Relaxed structures: HfThCl8

In HfThCl8, every Cl atom was replaced by F, Br or I. Each began in the structure of HfThCl8, and the atoms and the lattice relaxed within its symmetry.

HfThCl8 (I-4m2), relaxed in HSE06:
{"group": "I-4m2", "cell": {"a": 8.228, "c": 7.513}, "sites": [["Cl", "8i", 0, 0.2032, 0.3266], ["Cl", "8i", 0, 0.3218, 0.9386], ["Hf", "2c", 0, 0.5, 0.25], ["Th", "2a", 0, 0, 0]]}

HfThCl8 (I-4m2), relaxed in CAM-B3LYP+SOC:
{"group": "I-4m2", "cell": {"a": 8.272, "c": 7.551}, "sites": [["Cl", "8i", 0, 0.2048, 0.3275], ["Cl", "8i", 0, 0.3211, 0.9376], ["Hf", "2c", 0, 0.5, 0.25], ["Th", "2a", 0, 0, 0]]}

HfThF8 (I-4m2), relaxed in PBEsol:
{"group": "I-4m2", "cell": {"a": 6.912, "c": 5.864}, "sites": [["F", "8i", 0, 0.2086, 0.6718], ["F", "8i", 0, 0.3244, 0.0525], ["Hf", "2d", 0, 0.5, 0.75], ["Th", "2a", 0, 0, 0]]}

HfThF8 (I-4m2), relaxed in r2SCAN:
{"group": "I-4m2", "cell": {"a": 6.964, "c": 5.747}, "sites": [["F", "8i", 0, 0.2111, 0.3335], ["F", "8i", 0, 0.3236, 0.9433], ["Hf", "2c", 0, 0.5, 0.25], ["Th", "2a", 0, 0, 0]]}

HfThF8 (I-4m2), relaxed in CAM-B3LYP+SOC:
{"group": "I-4m2", "cell": {"a": 6.984, "c": 5.817}, "sites": [["F", "8i", 0, 0.2105, 0.6708], ["F", "8i", 0, 0.3237, 0.0528], ["Hf", "2d", 0, 0.5, 0.75], ["Th", "2a", 0, 0, 0]]}

HfThBr8 (I-4m2), relaxed in PBEsol:
{"group": "I-4m2", "cell": {"a": 8.628, "c": 7.8}, "sites": [["Br", "8i", 0, 0.2, 0.3303], ["Br", "8i", 0, 0.3219, 0.9332], ["Hf", "2c", 0, 0.5, 0.25], ["Th", "2a", 0, 0, 0]]}

HfThBr8 (I-4m2), relaxed in r2SCAN:
{"group": "I-4m2", "cell": {"a": 8.712, "c": 7.99}, "sites": [["Br", "8i", 0, 0.2032, 0.3292], ["Br", "8i", 0, 0.3197, 0.9323], ["Hf", "2c", 0, 0.5, 0.25], ["Th", "2a", 0, 0, 0]]}

HfThBr8 (I-4m2), relaxed in CAM-B3LYP+SOC:
{"group": "I-4m2", "cell": {"a": 8.753, "c": 8.133}, "sites": [["Br", "8i", 0, 0.204, 0.6734], ["Br", "8i", 0, 0.3193, 0.0649], ["Hf", "2d", 0, 0.5, 0.75], ["Th", "2a", 0, 0, 0]]}

HfThI8 (I-4m2), relaxed in PBEsol:
{"group": "I-4m2", "cell": {"a": 9.342, "c": 8.449}, "sites": [["Hf", "2d", 0, 0.5, 0.75], ["I", "8i", 0, 0.1978, 0.6714], ["I", "8i", 0, 0.3208, 0.0672], ["Th", "2a", 0, 0, 0]]}

HfThI8 (I-4m2), relaxed in r2SCAN:
{"group": "I-4m2", "cell": {"a": 9.461, "c": 8.755}, "sites": [["Hf", "2d", 0, 0.5, 0.75], ["I", "8i", 0, 0.2014, 0.6734], ["I", "8i", 0, 0.3181, 0.068], ["Th", "2a", 0, 0, 0]]}

HfThI8 (I-4m2), relaxed in CAM-B3LYP+SOC:
{"group": "I-4m2", "cell": {"a": 9.509, "c": 8.96}, "sites": [["Hf", "2c", 0, 0.5, 0.25], ["I", "8i", 0, 0.2033, 0.3242], ["I", "8i", 0, 0.3169, 0.9339], ["Th", "2a", 0, 0, 0]]}

HfThBr8 (I-4m2), held on the lattice of HfThCl8, relaxed in HSE06:
{"group": "I-4m2", "cell": {"a": 8.227, "c": 7.513}, "sites": [["Br", "8i", 0, 0.1964, 0.6615], ["Br", "8i", 0, 0.3233, 0.0781], ["Hf", "2d", 0, 0.5, 0.75], ["Th", "2a", 0, 0, 0]]}

HfThBr8 (I-4m2), held on the lattice of HfThCl8, relaxed in PBEsol:
{"group": "I-4m2", "cell": {"a": 8.16, "c": 7.325}, "sites": [["Br", "8i", 0, 0.1964, 0.6573], ["Br", "8i", 0, 0.3232, 0.0815], ["Hf", "2d", 0, 0.5, 0.75], ["Th", "2a", 0, 0, 0]]}

HfThBr8 (I-4m2), held on the lattice of HfThCl8, relaxed in r2SCAN:
{"group": "I-4m2", "cell": {"a": 8.234, "c": 7.449}, "sites": [["Br", "8i", 0, 0.1979, 0.3411], ["Br", "8i", 0, 0.3223, 0.9193], ["Hf", "2c", 0, 0.5, 0.25], ["Th", "2a", 0, 0, 0]]}

HfThBr8 (I-4m2), held on the lattice of HfThCl8, relaxed in CAM-B3LYP+SOC:
{"group": "I-4m2", "cell": {"a": 8.273, "c": 7.55}, "sites": [["Br", "8i", 0, 0.1978, 0.339], ["Br", "8i", 0, 0.3225, 0.9217], ["Hf", "2c", 0, 0.5, 0.25], ["Th", "2a", 0, 0, 0]]}
